Computed properties of SnWS3Se (P3m1)

This crystal was modelled from Mo2S3Se (P3m1; itself made from MoS2 by substitution) by replacing Mo by W, then replacing 50% of the W by Re in an ordered pattern, then replacing Re by Sn.

How was it computed?
Our DFT code relaxed the cell in PBE+D3(BJ), with our DFT code's soft PAW datasets, plane waves to 420 eV, Gaussian smearing of 0.1 eV. That geometry also served for the hybrid HSE06 (our DFT code).

Computing times, on virtual CPUs of a shared Intel Xeon (Granite Rapids) server
Method | k-points | One run
PBE+D3(BJ) (our DFT code) | 12×12×3 | 53 s on 1 CPU
TPSS (VASP) | 12×12×3 | not given
HSE06 (our DFT code) | 7×7×2 | 3.4 min on 1 CPU
One run is the wall time to compute the 6-atom cell from scratch, at fixed geometry with those k-points, plus any analysis of its bands, orbitals and charges, which differs between methods.

The HSE06 k-mesh misses a band edge, which was reached by a step of 0.15 eV along the PBE+D3(BJ) bands. Spin-orbit coupling is left out of the properties listed below, though the crystal holds W. The formation energy's elemental references include the S8 molecule.

Where are the atoms?
The crystal is trigonal (P3m1). Its primitive cell in extended XYZ format, in Å:
6
Lattice="3.3983 0 0 -1.6991 2.943 0 0 0 12.0925" pbc="T T T"
S 1.699 0.981 4.635
S 0 0 10.636
S 1.699 0.981 1.353
Se 0 0 7.504
Sn 0 0 2.989
W 1.699 0.981 9.16

Sn has 6 S at 2.55 to 2.56 Å; W has 3 S at 2.45 and 3 Se at 2.57 Å.

What does the calculation predict?
Property | PBE+D3(BJ) | HSE06
Band gap (eV) | 0.00 | 0.34
Formation energy (eV/atom) | −0.432 | n/a
Volume per atom (Å³) | 20.16 | n/a

It has no band gap in PBE+D3(BJ).